Relaxed structures: Ti3CrRu4

One point defect at a time was put into Ti3CrRu4: Ti vacancy (14-fold site); Cr vacancy. The perfect cell has 32 atoms. Its lattice was held, and the atoms relaxed.

Ti3CrRu4 (P4/mmm), spin-polarized, relaxed in PBEsol:
{"group": "P4/mmm", "cell": {"a": 3.03, "c": 12.031}, "sites": [["Cr", "1b", 0, 0, 0.5], ["Ru", "2h", 0.5, 0.5, 0.1272], ["Ru", "2h", 0.5, 0.5, 0.3795], ["Ti", "1a", 0, 0, 0], ["Ti", "2g", 0, 0, 0.2536]]}

A neutral Ti vacancy (14-fold site) in Ti3CrRu4 (P4/mmm), 32-atom cell, spin-polarized, relaxed in PBEsol:
{"group": "I4mm", "cell": {"a": 6.06, "c": 24.063}, "sites": [["Cr", "2a", 0, 0, 0.2458], ["Cr", "2a", 0, 0, 0.7461], ["Cr", "4b", 0, 0.5, 0.2486], ["Ru", "8c", 0.2466, 0.2466, 0.1896], ["Ru", "8c", 0.2489, 0.2489, 0.3102], ["Ru", "8c", 0.2493, 0.2493, 0.9368], ["Ru", "8c", 0.2494, 0.2494, 0.0643], ["Ti", "2a", 0, 0, 0.0039], ["Ti", "2a", 0, 0, 0.3738], ["Ti", "2a", 0, 0, 0.5024], ["Ti", "2a", 0, 0, 0.6258], ["Ti", "2a", 0, 0, 0.8732], ["Ti", "4b", 0, 0.5, 0.0013], ["Ti", "4b", 0, 0.5, 0.1259], ["Ti", "4b", 0, 0.5, 0.3735]]}

A neutral Ti vacancy (14-fold site) in Ti3CrRu4 (P4/mmm), 32-atom cell, spin-polarized, relaxed in r2SCAN (doubtful):
{"group": "I4mm", "cell": {"a": 6.114, "c": 24.28}, "sites": [["Cr", "2a", 0, 0, 0.2458], ["Cr", "2a", 0, 0, 0.7465], ["Cr", "4b", 0, 0.5, 0.2486], ["Ru", "8c", 0.2492, 0.2492, 0.9371], ["Ru", "8c", 0.2493, 0.2493, 0.3116], ["Ru", "8c", 0.2493, 0.2493, 0.5636], ["Ru", "8c", 0.2497, 0.2497, 0.1888], ["Ti", "2a", 0, 0, 0.0041], ["Ti", "2a", 0, 0, 0.3736], ["Ti", "2a", 0, 0, 0.5023], ["Ti", "2a", 0, 0, 0.6259], ["Ti", "2a", 0, 0, 0.8733], ["Ti", "4b", 0, 0.5, 0.001], ["Ti", "4b", 0, 0.5, 0.1258], ["Ti", "4b", 0, 0.5, 0.3734]]}

A neutral Cr vacancy in Ti3CrRu4 (P4/mmm), 32-atom cell, spin-polarized, relaxed in PBEsol:
{"group": "I4/mmm", "cell": {"a": 6.06, "c": 24.063}, "sites": [["Cr", "2b", 0, 0, 0.5], ["Cr", "4c", 0, 0.5, 0], ["Ru", "16m", 0.2466, 0.2466, 0.0587], ["Ru", "16m", 0.2493, 0.2493, 0.1861], ["Ti", "4d", 0, 0.5, 0.25], ["Ti", "4e", 0, 0, 0.1216], ["Ti", "4e", 0, 0, 0.251], ["Ti", "4e", 0, 0, 0.3815], ["Ti", "8g", 0, 0.5, 0.1225]]}

A neutral Cr vacancy in Ti3CrRu4 (P4/mmm), 32-atom cell, spin-polarized, relaxed in r2SCAN (doubtful):
{"group": "I4/mmm", "cell": {"a": 6.114, "c": 24.28}, "sites": [["Cr", "2b", 0, 0, 0.5], ["Cr", "4c", 0, 0.5, 0], ["Ru", "16m", 0.2485, 0.2485, 0.0603], ["Ru", "16m", 0.2492, 0.2492, 0.1866], ["Ti", "4d", 0, 0.5, 0.25], ["Ti", "4e", 0, 0, 0.1211], ["Ti", "4e", 0, 0, 0.2508], ["Ti", "4e", 0, 0, 0.3809], ["Ti", "8g", 0, 0.5, 0.1224]]}
